Relaxed structures from a DFT study of Mg on Li's site in LiNbO3 (R3c)

They can include metastable forms and reference structures, such as a clean host or a free molecule. Learned potentials proposed many of the starting structures, and made any amorphous part.

A periodic cell (Li15MgNb16O48, charge +1), relaxed in r2SCAN:
80
Lattice="-5.1376 -8.8986 0 -10.2753 0 0 -5.1376 -2.9662 -9.2559" pbc="T T T"
Li -12.834 -7.401 -9.244
Li -7.717 -7.406 -9.238
Li -10.265 -2.977 -9.248
Mg -5.137 -2.964 -9.195
Nb -17.92 -10.363 -8.556
Nb -12.886 -10.341 -8.556
Nb -15.421 -5.988 -8.555
Nb -10.274 -5.929 -8.539
O -14.531 -10.552 -7.667
O -9.38 -10.595 -7.731
O -17.286 -8.837 -7.66
O -12.161 -8.833 -7.67
O -14.426 -7.305 -7.659
O -9.28 -7.297 -7.67
O -11.955 -6.112 -7.672
O -6.821 -6.116 -7.677
O -14.759 -4.374 -7.732
O -9.589 -4.387 -7.669
O -11.848 -2.85 -7.67
O -6.686 -2.827 -7.727
Li -10.263 -8.911 -6.951
Li -7.695 -4.432 -6.955
Li -15.411 -8.899 -6.894
Li -12.851 -4.454 -6.945
Nb -12.832 -7.41 -6.223
Nb -7.713 -7.405 -6.225
Nb -10.273 -2.973 -6.225
Nb -5.135 -2.965 -6.212
O -16.095 -10.33 -5.359
O -10.963 -10.32 -5.368
O -13.831 -8.773 -5.359
O -8.701 -8.782 -5.365
O -16.314 -7.592 -5.355
O -13.532 -5.868 -5.365
O -8.396 -5.865 -5.353
O -11.27 -4.335 -5.352
O -6.128 -4.335 -5.367
O -13.732 -3.138 -5.363
O -8.592 -3.138 -5.359
O -11.161 -7.588 -5.346
Li -17.973 -10.374 -4.619
Li -12.847 -10.373 -4.62
Li -15.411 -5.942 -4.619
Li -10.273 -5.928 -4.621
Nb -15.412 -8.898 -3.923
Nb -10.272 -8.887 -3.926
Nb -12.835 -4.451 -3.927
Nb -7.71 -4.452 -3.927
O -11.941 -9.078 -3.043
O -6.813 -9.085 -3.045
O -14.737 -7.358 -3.042
O -9.584 -7.355 -3.034
O -11.854 -5.817 -3.037
O -6.722 -5.804 -3.039
O -9.387 -4.625 -3.042
O -4.246 -4.629 -3.048
O -12.164 -2.916 -3.039
O -7.019 -2.907 -3.047
O -9.281 -1.359 -3.041
O -4.147 -1.362 -3.046
Li -12.853 -7.426 -2.297
Li -7.684 -7.418 -2.302
Li -10.277 -2.955 -2.318
Li -5.136 -2.964 -2.304
Nb -10.274 -5.925 -1.631
Nb -5.121 -5.902 -1.624
Nb -7.689 -1.508 -1.625
Nb -2.599 -1.483 -1.624
O -13.556 -8.851 -0.739
O -8.387 -8.838 -0.733
O -11.266 -7.298 -0.737
O -6.108 -7.313 -0.739
O -13.739 -6.118 -0.726
O -8.597 -6.101 -0.731
O -10.965 -4.383 -0.739
O -5.822 -4.387 -0.729
O -8.699 -2.841 -0.729
O -3.562 -2.846 -0.729
O -6.028 -1.661 -0.726
O -11.166 -1.627 -0.734

A periodic cell (Li15MgNb16O48, atomic moments summing to 0.9 μB), relaxed in r2SCAN:
80
Lattice="-5.1376 -8.8986 0 -10.2753 0 0 -5.1376 -2.9662 -9.2559" pbc="T T T"
Li -7.716 -7.419 -9.24
Mg -5.131 -2.979 -9.184
Nb -17.908 -10.399 -8.593
Nb -12.885 -10.329 -8.553
Nb -15.411 -6.028 -8.609
Nb -10.272 -5.924 -8.539
O -14.527 -10.551 -7.662
O -9.396 -10.58 -7.716
O -12.148 -8.832 -7.663
O -14.416 -7.317 -7.66
O -9.289 -7.297 -7.676
O -11.953 -6.11 -7.672
O -6.825 -6.097 -7.661
O -14.795 -4.376 -7.698
O -9.577 -4.391 -7.663
O -11.837 -2.874 -7.667
O -6.696 -2.821 -7.73
O -17.323 -8.867 -7.619
Li -10.247 -8.915 -6.953
Li -12.878 -4.462 -6.976
Li -7.683 -4.429 -6.959
Li -15.423 -8.903 -6.89
Nb -7.673 -7.396 -6.274
Nb -12.843 -7.407 -6.223
Nb -10.283 -2.977 -6.223
Nb -5.097 -2.966 -6.249
O -16.097 -10.33 -5.356
O -10.972 -10.325 -5.361
O -13.831 -8.78 -5.357
O -16.294 -7.591 -5.355
O -13.54 -5.864 -5.365
O -13.712 -3.132 -5.357
O -8.598 -3.136 -5.365
O -8.707 -8.728 -5.324
O -11.176 -7.579 -5.342
O -8.41 -5.872 -5.338
O -11.26 -4.346 -5.342
O -6.127 -4.292 -5.335
Li -7.698 -10.348 -4.629
Li -10.268 -5.943 -4.632
Li -5.135 -5.927 -4.628
Li -7.708 -1.488 -4.622
Nb -10.262 -8.929 -3.976
Nb -7.701 -4.489 -3.974
Nb -15.409 -8.889 -3.92
Nb -12.831 -4.443 -3.923
O -11.953 -9.067 -3.032
O -6.814 -9.082 -3.047
O -14.723 -7.358 -3.035
O -9.621 -7.388 -2.994
O -11.862 -5.817 -3.043
O -6.712 -5.82 -3.042
O -9.394 -4.608 -3.031
O -4.243 -4.628 -3.046
O -12.151 -2.918 -3.032
O -7.057 -2.931 -3.007
O -9.291 -1.355 -3.042
O -4.141 -1.386 -3.048
Li -12.84 -7.429 -2.296
Li -7.694 -7.43 -2.32
Li -5.15 -2.975 -2.314
Li -10.264 -2.943 -2.304
Nb -10.229 -5.926 -1.691
Nb -7.647 -1.496 -1.671
Nb -5.129 -5.905 -1.62
Nb -2.608 -1.481 -1.621
O -13.563 -8.842 -0.724
O -8.396 -8.84 -0.73
O -6.105 -7.324 -0.739
O -11.279 -7.245 -0.697
O -13.756 -6.104 -0.718
O -8.576 -6.099 -0.732
O -10.977 -4.389 -0.721
O -5.83 -4.388 -0.729
O -3.56 -2.856 -0.727
O -8.709 -2.787 -0.694
O -6.008 -1.655 -0.723
O -11.175 -1.621 -0.74
Li -10.272 -8.895 -0.001
Li -7.694 -4.408 -0.003

A periodic cell (Li37MgNb38O114, charge +1), relaxed in r2SCAN:
190
Lattice="7.7065 10.3818 4.6279 12.8441 -1.4831 -4.6279 -5.1376 11.8649 -4.6279" pbc="T T T"
Mg 7.707 10.381 -9.202
O 8.36 8.974 -7.741
O 6.161 10.518 -7.741
O 8.598 11.65 -7.742
Li 5.144 8.912 -6.954
Li 7.719 13.337 -6.951
Li 10.267 8.893 -6.948
Nb 10.287 5.929 -6.227
Nb 2.562 10.373 -6.227
Nb 7.708 10.381 -6.211
Nb 10.272 14.841 -6.227
O 12.158 3.024 -5.36
O 9.281 4.571 -5.357
O 6.811 5.749 -5.361
O 11.956 5.755 -5.354
O 4.453 7.474 -5.364
O 9.589 7.476 -5.373
O 1.575 9.014 -5.356
O 6.714 9.01 -5.377
O 11.852 9.016 -5.365
O -0.891 10.205 -5.359
O 4.249 10.204 -5.371
O 9.39 10.208 -5.376
O 1.888 11.923 -5.358
O 7.017 11.925 -5.377
O 12.166 11.922 -5.363
O 4.143 13.472 -5.362
O 9.282 13.463 -5.372
O 11.951 14.65 -5.356
O 6.816 14.653 -5.363
O 9.589 16.375 -5.356
O 11.852 17.914 -5.36
Li 10.276 2.976 -4.621
Li 2.568 7.411 -4.616
Li 7.708 7.41 -4.622
Li 12.849 7.416 -4.616
Li 0.01 11.86 -4.622
Li 5.135 11.867 -4.622
Li 10.281 11.867 -4.621
Li 7.705 16.317 -4.616
Li 12.837 16.308 -4.621
Nb 10.226 0.042 -3.934
Nb 7.709 4.45 -3.922
Nb 12.849 4.449 -3.915
Nb -0.001 8.894 -3.915
Nb 5.131 8.896 -3.922
Nb 10.281 8.892 -3.922
Nb 2.57 13.345 -3.922
Nb 12.843 13.348 -3.922
Nb -2.505 13.368 -3.934
Nb 7.709 13.354 -3.922
Nb 15.401 17.731 -3.934
Nb 10.273 17.8 -3.915
O 10.963 1.546 -3.05
O 6.13 7.536 -3.054
O 8.6 8.717 -3.057
O 5.82 10.439 -3.056
O 10.959 10.437 -3.054
O -1.572 11.978 -3.05
O 8.701 11.986 -3.056
O 6.032 13.167 -3.055
O 13.73 17.615 -3.052
O 8.587 -0.17 -3.041
O 5.82 1.539 -3.048
O 3.558 3.083 -3.046
O 8.7 3.085 -3.048
O 13.844 3.081 -3.048
O 6.027 4.265 -3.046
O 11.17 4.268 -3.047
O 3.252 5.986 -3.046
O 8.391 5.987 -3.049
O 13.532 5.986 -3.042
O 0.989 7.534 -3.042
O 11.27 7.532 -3.049
O -1.684 8.714 -3.049
O 3.458 8.718 -3.05
O 13.74 8.718 -3.047
O 0.683 10.437 -3.046
O 16.102 10.435 -3.047
O 3.56 11.985 -3.049
O 13.843 11.983 -3.045
O 0.892 13.167 -3.049
O 11.169 13.168 -3.049
O 16.306 13.166 -3.049
O -1.868 14.892 -3.04
O 3.252 14.893 -3.045
O 8.393 14.89 -3.049
O 13.529 14.888 -3.048
O 0.994 16.435 -3.048
O 6.129 16.436 -3.047
O 11.268 16.435 -3.046
O 16.402 16.418 -3.039
O 3.462 17.621 -3.049
O 8.6 17.621 -3.043
O 10.96 19.345 -3.048
Li 7.699 1.491 -2.296
Li 0.001 5.935 -2.305
Li 5.138 5.934 -2.307
Li 10.277 5.932 -2.306
Li 15.411 5.929 -2.305
Li 2.571 10.38 -2.306
Li 7.707 10.38 -2.315
Li 12.843 10.379 -2.307
Li 0.013 14.833 -2.296
Li 5.141 14.829 -2.307
Li 10.275 14.83 -2.306
Li 15.411 14.818 -2.296
Li 7.711 19.278 -2.305
Nb 0.015 2.994 -1.629
Nb 5.143 2.974 -1.62
Nb 10.278 2.97 -1.606
Nb 2.568 7.414 -1.607
Nb 7.706 7.416 -1.612
Nb 12.846 7.415 -1.607
Nb 17.951 7.413 -1.629
Nb 0.004 11.861 -1.606
Nb 5.14 11.864 -1.611
Nb 10.274 11.862 -1.611
Nb 15.403 11.863 -1.62
Nb 2.575 16.305 -1.62
Nb 7.707 16.315 -1.607
Nb 12.84 16.312 -1.606
Nb 5.155 20.736 -1.629
O 1.851 0.045 -0.747
O 4.138 1.59 -0.746
O 1.677 2.786 -0.737
O 6.807 2.787 -0.731
O 4.452 4.501 -0.733
O 9.59 4.508 -0.733
O 1.573 6.051 -0.732
O 6.711 6.053 -0.737
O 11.852 6.053 -0.733
O 4.243 7.234 -0.732
O 9.381 7.236 -0.734
O 14.523 7.234 -0.73
O 1.886 8.955 -0.734
O 7.021 8.957 -0.743
O 12.164 8.956 -0.733
O 17.298 8.956 -0.738
O 4.146 10.502 -0.735
O 9.283 10.498 -0.742
O 14.426 10.502 -0.733
O 19.584 10.477 -0.747
O 1.68 11.688 -0.73
O 6.816 11.687 -0.741
O 11.952 11.683 -0.736
O 17.103 11.687 -0.744
O 4.457 13.408 -0.737
O 9.593 13.404 -0.736
O 14.734 13.399 -0.733
O 11.851 14.947 -0.732
O 1.579 14.957 -0.733
O 6.712 14.954 -0.733
O 4.242 16.14 -0.731
O 9.381 16.136 -0.731
O 1.879 17.867 -0.747
O 7.024 17.858 -0.732
O 4.146 19.4 -0.737
O 1.683 20.621 -0.745
Li 2.568 4.455 0.009
Li 7.703 4.451 0.005
Li 5.139 8.898 0
Li 10.276 8.899 -0.001
Li 15.408 8.894 0.009
Li 7.707 13.347 -0.001
Li 12.846 13.343 0.005
Li 2.574 13.351 0.005
Li 5.146 17.794 0.009
Nb 5.138 5.933 0.703
Nb 10.273 5.925 0.698
Nb 2.567 10.386 0.699
Nb 7.707 10.381 0.693
Nb 12.843 10.38 0.703
Nb 5.139 14.829 0.703
Nb 10.283 14.83 0.698
O 3.462 5.75 1.584
O 5.821 7.472 1.581
O 10.962 7.472 1.578
O 3.56 9.015 1.578
O 8.699 9.02 1.575
O 13.838 9.019 1.584
O 6.032 10.199 1.574
O 11.168 10.2 1.581
O 8.388 11.92 1.575
O 6.131 13.469 1.582
O 8.598 14.653 1.578
O 5.821 16.371 1.584
Li 7.706 7.424 2.302
Li 5.153 11.859 2.311
Li 10.267 11.856 2.314

A periodic cell (Li37MgNb38O114, atomic moments summing to 0.9 μB), relaxed in r2SCAN:
190
Lattice="7.7065 10.3818 4.6279 12.8441 -1.4831 -4.6279 -5.1376 11.8649 -4.6279" pbc="T T T"
Mg 7.708 10.373 -9.198
O 8.319 8.988 -7.715
O 6.156 10.535 -7.743
O 8.6 11.661 -7.736
Li 5.156 8.911 -6.97
Li 10.244 8.89 -6.977
Li 7.716 13.327 -6.961
Nb 10.292 5.929 -6.233
Nb 2.564 10.363 -6.236
Nb 7.719 10.366 -6.22
Nb 10.279 14.828 -6.241
O 12.159 3.025 -5.368
O 9.295 4.569 -5.355
O 6.824 5.752 -5.362
O 11.964 5.759 -5.36
O 9.592 7.476 -5.379
O 1.584 9.003 -5.358
O 6.712 9.016 -5.367
O 11.859 9.008 -5.369
O -0.866 10.203 -5.36
O 4.251 10.203 -5.374
O 9.397 10.207 -5.375
O 1.886 11.909 -5.365
O 7.014 11.926 -5.389
O 12.162 11.912 -5.373
O 4.143 13.46 -5.367
O 9.282 13.463 -5.376
O 6.813 14.657 -5.364
O 11.952 14.656 -5.362
O 9.593 16.371 -5.361
O 11.857 17.915 -5.364
O 4.443 7.478 -5.348
Li 10.281 2.981 -4.629
Li 2.568 7.408 -4.618
Li 7.71 7.415 -4.628
Li 12.854 7.414 -4.619
Li 0.023 11.855 -4.626
Li 5.142 11.861 -4.634
Li 10.286 11.869 -4.627
Li 7.709 16.314 -4.624
Li 12.834 16.312 -4.613
Nb -2.517 13.347 -3.954
Nb 15.425 17.706 -3.972
Nb 10.228 0.044 -3.948
Nb 12.849 4.445 -3.925
Nb 7.714 4.453 -3.926
Nb 0.001 8.892 -3.921
Nb 5.126 8.892 -3.928
Nb 10.288 8.889 -3.93
Nb 2.576 13.335 -3.932
Nb 7.708 13.345 -3.937
Nb 12.866 13.351 -3.937
Nb 10.275 17.791 -3.925
O 10.961 1.547 -3.062
O 5.827 1.551 -3.054
O 3.563 3.086 -3.058
O 8.697 3.079 -3.056
O 13.84 3.079 -3.055
O 3.254 5.994 -3.052
O 8.399 5.989 -3.051
O 6.133 7.537 -3.057
O 11.273 7.527 -3.052
O -1.68 8.718 -3.052
O 8.606 8.716 -3.062
O 13.741 8.723 -3.053
O 5.819 10.439 -3.059
O 10.968 10.429 -3.06
O 16.112 10.439 -3.056
O -1.569 11.972 -3.058
O 3.564 11.973 -3.057
O 8.703 11.979 -3.067
O 13.854 11.974 -3.053
O 0.893 13.159 -3.059
O 6.033 13.166 -3.059
O 11.177 13.159 -3.068
O 16.31 13.173 -3.055
O 8.399 14.879 -3.053
O 0.987 16.429 -3.059
O 6.146 16.417 -3.06
O 11.266 16.432 -3.054
O 10.962 19.344 -3.059
O 8.595 -0.166 -3.045
O 6.033 4.275 -3.05
O 11.168 4.273 -3.046
O 13.525 5.982 -3.036
O 0.995 7.531 -3.048
O 3.455 8.725 -3.047
O 0.693 10.431 -3.049
O -1.88 14.885 -3.044
O 3.258 14.873 -3.043
O 13.534 14.876 -3.038
O 16.411 16.409 -3.035
O 3.445 17.612 -3.039
O 8.601 17.622 -3.046
O 13.722 17.612 -3.035
Li 7.697 1.488 -2.297
Li 0.011 5.934 -2.319
Li 5.141 5.937 -2.314
Li 10.281 5.932 -2.305
Li 15.408 5.925 -2.312
Li 2.574 10.378 -2.311
Li 7.708 10.379 -2.325
Li 12.847 10.38 -2.315
Li 0.01 14.826 -2.304
Li 5.148 14.822 -2.315
Li 10.29 14.824 -2.318
Li 15.417 14.816 -2.293
Li 7.707 19.269 -2.311
Nb 5.192 20.75 -1.653
Nb 0.025 2.999 -1.642
Nb 5.149 2.969 -1.63
Nb 10.278 2.963 -1.618
Nb 2.57 7.414 -1.611
Nb 7.709 7.416 -1.617
Nb 12.859 7.417 -1.616
Nb 17.951 7.412 -1.638
Nb 0.002 11.86 -1.616
Nb 5.144 11.863 -1.622
Nb 10.283 11.868 -1.628
Nb 15.407 11.867 -1.631
Nb 2.588 16.313 -1.645
Nb 7.706 16.31 -1.619
Nb 12.865 16.345 -1.626
O 7.022 8.959 -0.752
O 9.289 10.503 -0.752
O 6.821 11.692 -0.754
O 17.112 11.688 -0.756
O 1.842 0.063 -0.732
O 4.145 1.592 -0.745
O 1.683 2.797 -0.746
O 6.813 2.783 -0.739
O 4.457 4.505 -0.741
O 9.571 4.49 -0.728
O 1.577 6.049 -0.738
O 6.716 6.054 -0.743
O 11.854 6.074 -0.714
O 4.248 7.24 -0.74
O 9.384 7.233 -0.737
O 14.534 7.235 -0.743
O 1.884 8.954 -0.736
O 12.162 8.956 -0.724
O 17.298 8.958 -0.746
O 4.149 10.499 -0.743
O 14.441 10.499 -0.738
O 19.597 10.483 -0.748
O 1.684 11.686 -0.737
O 11.961 11.682 -0.749
O 4.46 13.406 -0.744
O 9.596 13.402 -0.748
O 14.742 13.404 -0.743
O 6.716 14.948 -0.737
O 1.564 14.951 -0.741
O 11.846 14.96 -0.744
O 4.25 16.147 -0.735
O 9.382 16.136 -0.742
O 1.864 17.86 -0.727
O 7.028 17.851 -0.733
O 4.134 19.453 -0.681
O 1.669 20.625 -0.748
Li 7.696 4.445 0.002
Li 2.574 4.453 0.004
Li 5.143 8.901 -0.009
Li 10.274 8.897 -0.009
Li 15.409 8.885 0.004
Li 7.714 13.348 -0.01
Li 2.575 13.359 -0.015
Li 12.848 13.353 -0.015
Li 5.154 17.809 -0.007
Nb 5.138 5.929 0.697
Nb 10.274 5.899 0.677
Nb 2.569 10.395 0.687
Nb 7.713 10.382 0.687
Nb 12.85 10.381 0.689
Nb 5.144 14.834 0.694
Nb 10.306 14.837 0.676
O 3.46 5.756 1.574
O 10.914 7.438 1.649
O 5.828 7.47 1.577
O 3.56 9.016 1.57
O 8.703 9.029 1.57
O 13.838 9.017 1.579
O 6.034 10.205 1.565
O 11.177 10.216 1.592
O 8.392 11.923 1.566
O 6.13 13.47 1.575
O 8.607 14.648 1.564
O 5.829 16.373 1.579
Li 7.72 7.428 2.306
Li 5.157 11.865 2.298
Li 10.271 11.862 2.304

A periodic cell (Li15MgNb16O48, charge +1), relaxed in HSE06:
80
Lattice="-5.1376 -8.8986 0 -10.2753 0 0 -5.1376 -2.9662 -9.2559" pbc="T T T"
Mg -5.135 -2.962 -9.217
Nb -17.925 -10.361 -8.548
Nb -12.882 -10.34 -8.549
Nb -15.423 -5.984 -8.549
Nb -10.272 -5.929 -8.531
O -14.484 -10.589 -7.663
O -9.343 -10.632 -7.727
O -17.337 -8.859 -7.656
O -12.213 -8.853 -7.666
O -14.418 -7.249 -7.657
O -9.271 -7.243 -7.665
O -6.777 -6.155 -7.672
O -11.913 -6.15 -7.668
O -14.807 -4.389 -7.724
O -9.64 -4.406 -7.663
O -11.836 -2.793 -7.666
O -6.676 -2.776 -7.723
Li -10.263 -8.909 -6.977
Li -12.847 -4.453 -6.972
Li -7.696 -4.436 -6.98
Li -15.41 -8.899 -6.919
Nb -12.834 -7.407 -6.214
Nb -7.716 -7.406 -6.215
Nb -10.275 -2.974 -6.214
Nb -5.137 -2.96 -6.202
O -16.043 -10.346 -5.355
O -10.912 -10.338 -5.361
O -13.843 -8.721 -5.354
O -8.715 -8.729 -5.357
O -13.48 -5.883 -5.357
O -6.138 -4.278 -5.361
O -13.776 -3.174 -5.354
O -16.354 -7.626 -5.348
O -11.206 -7.623 -5.335
O -8.344 -5.886 -5.344
O -11.28 -4.282 -5.343
O -8.636 -3.176 -5.35
Li -17.972 -10.372 -4.647
Li -12.848 -10.373 -4.647
Li -15.41 -5.94 -4.646
Li -10.272 -5.928 -4.647
Nb -15.41 -8.896 -3.919
Nb -10.273 -8.886 -3.913
Nb -7.71 -4.453 -3.917
Nb -12.832 -4.449 -3.914
O -11.902 -9.117 -3.036
O -6.768 -9.119 -3.043
O -14.785 -7.377 -3.038
O -9.637 -7.374 -3.026
O -11.841 -5.761 -3.028
O -6.708 -5.751 -3.031
O -9.345 -4.665 -3.032
O -4.205 -4.668 -3.04
O -12.214 -2.932 -3.033
O -7.072 -2.925 -3.037
O -9.273 -1.305 -3.036
O -4.133 -1.31 -3.037
Li -12.852 -7.427 -2.327
Li -7.683 -7.419 -2.331
Li -10.276 -2.954 -2.344
Li -5.135 -2.965 -2.332
Nb -10.274 -5.929 -1.621
Nb -5.118 -5.902 -1.618
Nb -7.693 -1.509 -1.619
Nb -2.598 -1.476 -1.617
O -13.515 -8.871 -0.736
O -8.339 -8.854 -0.729
O -6.112 -7.268 -0.736
O -11.283 -7.245 -0.727
O -13.781 -6.147 -0.724
O -8.639 -6.141 -0.719
O -10.909 -4.403 -0.73
O -5.767 -4.41 -0.726
O -8.709 -2.791 -0.727
O -3.572 -2.788 -0.727
O -11.202 -1.651 -0.728
O -6.075 -1.697 -0.72
Li -7.691 -4.435 -0.016
Li -2.58 -4.435 -0.01
Li -5.13 -0.013 -0.02

A periodic cell (Li15MgNb16O48, net moment 1 μB), relaxed in HSE06:
80
Lattice="-5.1376 -8.8986 0 -10.2753 0 0 -5.1376 -2.9662 -9.2559" pbc="T T T"
Mg -5.121 -2.968 -9.2
Nb -17.872 -10.383 -8.585
Nb -12.889 -10.328 -8.551
Nb -15.442 -6.038 -8.607
Nb -10.271 -5.925 -8.532
O -14.486 -10.587 -7.656
O -9.353 -10.636 -7.727
O -12.21 -8.847 -7.664
O -14.405 -7.242 -7.654
O -9.282 -7.241 -7.664
O -11.913 -6.147 -7.667
O -14.834 -4.38 -7.71
O -9.633 -4.411 -7.657
O -6.696 -2.77 -7.732
O -17.368 -8.871 -7.609
O -6.799 -6.146 -7.639
O -11.826 -2.822 -7.647
Li -10.235 -8.939 -6.976
Li -12.888 -4.464 -7.009
Li -7.682 -4.43 -6.994
Li -15.416 -8.898 -6.907
Nb -5.099 -2.975 -6.252
Nb -12.839 -7.402 -6.218
Nb -7.689 -7.398 -6.247
Nb -10.281 -2.978 -6.216
O -16.043 -10.348 -5.354
O -10.904 -10.346 -5.377
O -13.85 -8.719 -5.358
O -13.479 -5.883 -5.353
O -6.136 -4.258 -5.355
O -8.632 -3.171 -5.36
O -8.729 -8.697 -5.338
O -16.348 -7.629 -5.344
O -11.215 -7.617 -5.336
O -8.347 -5.883 -5.333
O -11.267 -4.289 -5.33
O -13.758 -3.179 -5.349
Li -12.828 -10.376 -4.654
Li -17.972 -10.35 -4.663
Li -10.262 -5.946 -4.657
Li -15.406 -5.929 -4.645
Nb -10.26 -8.917 -3.952
Nb -7.697 -4.46 -3.957
Nb -15.407 -8.892 -3.915
Nb -12.829 -4.44 -3.912
O -11.915 -9.123 -3.045
O -6.774 -9.113 -3.047
O -14.778 -7.376 -3.034
O -9.664 -7.428 -2.998
O -11.838 -5.758 -3.031
O -6.703 -5.749 -3.041
O -4.2 -4.669 -3.041
O -9.336 -4.649 -3.047
O -12.199 -2.936 -3.024
O -7.086 -2.913 -3.018
O -9.285 -1.306 -3.039
O -4.121 -1.333 -3.048
Li -12.825 -7.438 -2.31
Li -7.69 -7.42 -2.345
Li -5.144 -2.974 -2.337
Li -10.267 -2.946 -2.338
Nb -10.217 -5.913 -1.699
Nb -5.122 -5.902 -1.61
Nb -7.669 -1.509 -1.645
Nb -2.607 -1.473 -1.616
O -13.517 -8.87 -0.735
O -8.356 -8.858 -0.734
O -6.109 -7.273 -0.736
O -11.345 -7.211 -0.665
O -8.612 -6.151 -0.727
O -13.805 -6.127 -0.708
O -10.927 -4.356 -0.673
O -5.778 -4.4 -0.727
O -8.71 -2.765 -0.712
O -3.572 -2.792 -0.721
O -6.063 -1.688 -0.715
O -11.215 -1.633 -0.728
Li -10.285 -8.886 -0.03
Li -7.688 -4.419 -0.018
Li -2.583 -4.446 -0.002

A periodic cell (Li15MgNb16O48, charge +1), relaxed in DD-RSH-CAM:
80
Lattice="-5.1376 -8.8986 0 -10.2753 0 0 -5.1376 -2.9662 -9.2559" pbc="T T T"
Mg -5.135 -2.962 -9.219
Nb -17.928 -10.362 -8.548
Nb -12.881 -10.341 -8.549
Nb -15.422 -5.982 -8.55
Nb -10.272 -5.929 -8.531
O -14.468 -10.604 -7.661
O -9.333 -10.648 -7.73
O -17.358 -8.865 -7.655
O -12.234 -8.858 -7.664
O -14.412 -7.227 -7.656
O -9.264 -7.222 -7.663
O -11.898 -6.165 -7.666
O -6.762 -6.17 -7.671
O -14.827 -4.39 -7.727
O -9.661 -4.41 -7.661
O -11.83 -2.772 -7.665
O -6.667 -2.759 -7.727
Li -10.264 -8.908 -6.985
Li -12.846 -4.452 -6.98
Li -7.696 -4.437 -6.988
Li -15.41 -8.899 -6.928
Nb -12.835 -7.407 -6.213
Nb -7.716 -7.407 -6.215
Nb -10.275 -2.974 -6.214
Nb -5.137 -2.96 -6.203
O -16.023 -10.35 -5.353
O -10.891 -10.343 -5.359
O -13.85 -8.701 -5.353
O -8.722 -8.708 -5.354
O -13.458 -5.887 -5.353
O -6.144 -4.257 -5.359
O -13.791 -3.19 -5.352
O -16.368 -7.642 -5.347
O -11.221 -7.638 -5.332
O -8.323 -5.891 -5.34
O -11.286 -4.261 -5.339
O -8.65 -3.193 -5.347
Li -17.972 -10.372 -4.655
Li -12.848 -10.374 -4.655
Li -15.409 -5.94 -4.654
Li -10.272 -5.928 -4.655
Nb -15.41 -8.897 -3.92
Nb -10.274 -8.886 -3.911
Nb -7.709 -4.454 -3.915
Nb -12.832 -4.449 -3.912
O -11.889 -9.133 -3.033
O -6.753 -9.133 -3.041
O -14.805 -7.383 -3.036
O -9.658 -7.378 -3.023
O -11.834 -5.741 -3.024
O -6.701 -5.732 -3.028
O -9.332 -4.681 -3.028
O -4.191 -4.685 -3.036
O -12.234 -2.935 -3.029
O -7.094 -2.929 -3.033
O -9.268 -1.285 -3.034
O -4.126 -1.289 -3.033
Li -10.277 -2.953 -2.352
Li -12.852 -7.427 -2.334
Li -7.682 -7.419 -2.339
Li -5.136 -2.965 -2.34
Nb -10.274 -5.93 -1.619
Nb -5.118 -5.905 -1.617
Nb -7.696 -1.508 -1.618
Nb -2.595 -1.474 -1.616
O -13.508 -8.876 -0.733
O -8.319 -8.859 -0.727
O -6.111 -7.26 -0.733
O -11.291 -7.224 -0.723
O -13.795 -6.161 -0.723
O -8.652 -6.159 -0.716
O -10.887 -4.407 -0.726
O -5.745 -4.417 -0.724
O -8.714 -2.772 -0.726
O -3.577 -2.766 -0.724
O -11.21 -1.655 -0.725
O -6.092 -1.712 -0.718
Li -7.69 -4.435 -0.025
Li -2.58 -4.434 -0.019
Li -5.131 -0.014 -0.028

A periodic cell (Li15MgNb16O48, net moment 1 μB), relaxed in DD-RSH-CAM:
80
Lattice="-5.1376 -8.8986 0 -10.2753 0 0 -5.1376 -2.9662 -9.2559" pbc="T T T"
Mg -5.122 -2.963 -9.193
Nb -17.86 -10.369 -8.578
Nb -12.893 -10.328 -8.555
Nb -15.464 -6.043 -8.594
Nb -10.271 -5.927 -8.532
O -9.341 -10.664 -7.738
O -14.473 -10.603 -7.657
O -12.236 -8.852 -7.663
O -9.272 -7.222 -7.664
O -11.9 -6.163 -7.665
O -14.849 -4.38 -7.729
O -9.658 -4.414 -7.658
O -6.688 -2.752 -7.739
O -17.375 -8.867 -7.616
O -14.405 -7.215 -7.643
O -6.79 -6.159 -7.628
O -11.825 -2.796 -7.635
Li -10.234 -8.949 -6.986
Li -12.889 -4.461 -7.011
Li -7.684 -4.43 -6.997
Li -15.412 -8.897 -6.899
Nb -5.1 -2.978 -6.253
Nb -12.838 -7.402 -6.219
Nb -7.704 -7.402 -6.225
Nb -10.281 -2.977 -6.217
O -10.876 -10.351 -5.387
O -13.859 -8.698 -5.354
O -8.731 -8.701 -5.357
O -6.143 -4.249 -5.371
O -8.642 -3.184 -5.366
O -16.021 -10.35 -5.35
O -16.369 -7.644 -5.338
O -11.227 -7.636 -5.336
O -13.453 -5.889 -5.349
O -8.325 -5.894 -5.335
O -11.27 -4.266 -5.326
O -13.775 -3.201 -5.349
Li -17.971 -10.358 -4.661
Li -12.822 -10.373 -4.66
Li -10.259 -5.943 -4.662
Li -15.403 -5.929 -4.643
Nb -15.405 -8.895 -3.913
Nb -10.267 -8.911 -3.939
Nb -12.826 -4.442 -3.912
Nb -7.694 -4.438 -3.942
O -11.9 -9.146 -3.05
O -9.31 -4.638 -3.072
O -6.759 -9.127 -3.047
O -14.798 -7.382 -3.033
O -9.657 -7.437 -3.029
O -11.824 -5.739 -3.032
O -6.696 -5.724 -3.041
O -4.182 -4.687 -3.036
O -12.222 -2.937 -3.022
O -7.082 -2.911 -3.034
O -9.278 -1.293 -3.037
O -4.116 -1.312 -3.048
Li -12.819 -7.44 -2.308
Li -7.684 -7.416 -2.346
Li -5.136 -2.971 -2.336
Li -10.274 -2.947 -2.337
Nb -10.217 -5.914 -1.696
Nb -5.121 -5.908 -1.608
Nb -7.691 -1.508 -1.623
Nb -2.602 -1.466 -1.614
O -13.516 -8.886 -0.736
O -8.343 -8.858 -0.737
O -6.107 -7.263 -0.735
O -11.377 -7.241 -0.67
O -8.62 -6.164 -0.722
O -13.817 -6.139 -0.703
O -5.755 -4.405 -0.725
O -10.924 -4.325 -0.65
O -8.714 -2.768 -0.727
O -3.581 -2.765 -0.719
O -6.088 -1.704 -0.712
O -11.226 -1.623 -0.722
Li -10.293 -8.89 -0.034
Li -7.685 -4.424 -0.014
Li -2.583 -4.438 -0.004
